Computed properties of PdAgZnAl (F-43m)

This crystal was derived from PdAgZnIn (F-43m) by replacing In by Al.

Method
Our DFT code relaxed the cell in r2SCAN, with our DFT code's soft PAW datasets, plane waves to 500 eV, Gaussian smearing of 0.1 eV. That geometry also served for RPA@r2SCAN (VASP). A copy was also relaxed with the hybrid HSE06 (our DFT code) and PBEsol (our DFT code).

Computing times, on virtual CPUs of a shared Intel Xeon server
Method | k-points | One run
r2SCAN (our DFT code) | 11×11×11 | 48 s on 1 CPU
PBEsol (our DFT code) | 11×11×11 | 80 s on 1 CPU
r2SCAN+SOC (our DFT code) | 11×11×11 | 2 min on 1 CPU
HSE06 (our DFT code) | 9×9×9 | 74 s on 4 CPUs
RPA@r2SCAN (VASP) | n/a | not given
One run is the wall time to compute the 4-atom cell from scratch, at fixed geometry with those k-points, plus any analysis of its bands, orbitals and charges, which differs between methods. The RPA's time for a cell covers about twenty starts of its program, on the primitive cell and several k-meshes, which count as one run.

The RPA's numerical error is about 5 meV per atom in a crystal with a clear gap and 15 in one without, or at times three times that, so it doesn't resolve smaller differences. The Fermi velocity is from interpolated bands, which at times puts it 10 to 20% too low. HSE06 tends to make a metal's bands too wide and its moments too large, so a GGA is often nearer to measurement. The density of states is a broadened average over interpolated bands, and can be 20% or more from the value at the Fermi level itself.

Structure
The crystal is cubic (F-43m). Its primitive cell in POSCAR format:
PdAgZnAl
1.0
0 3.0942 3.0942
3.0942 0 3.0942
3.0942 3.0942 0
Zn Pd Ag Al
1 1 1 1
Direct
0.75 0.75 0.75
0 0 0
0.5 0.5 0.5
0.25 0.25 0.25

Stability
At 0 K, PBEsol finds no imaginary vibration at the zone centre.

Properties
Property | r2SCAN | HSE06 | PBEsol | RPA@r2SCAN
Formation energy (eV/atom) | −0.397 | −0.475 | −0.420 | −0.409
Volume per atom (Å³) | 14.81 | 15.05 | 14.59 | n/a
Bulk modulus (GPa) | 139 | 127 | 143 | n/a
Density of states at E_F (states/eV per atom) | 0.26 | 0.23 | 0.27 | n/a
Shear modulus (GPa) | 39 | 39 | 38 | n/a
Highest phonon at Γ (cm⁻¹) | n/a | 231 | 243 | n/a
Mean Fermi velocity (10⁵ m/s) | 12.7 | 14.2 | 12.1 | n/a

It has no band gap in r2SCAN. It has none in HSE06 either.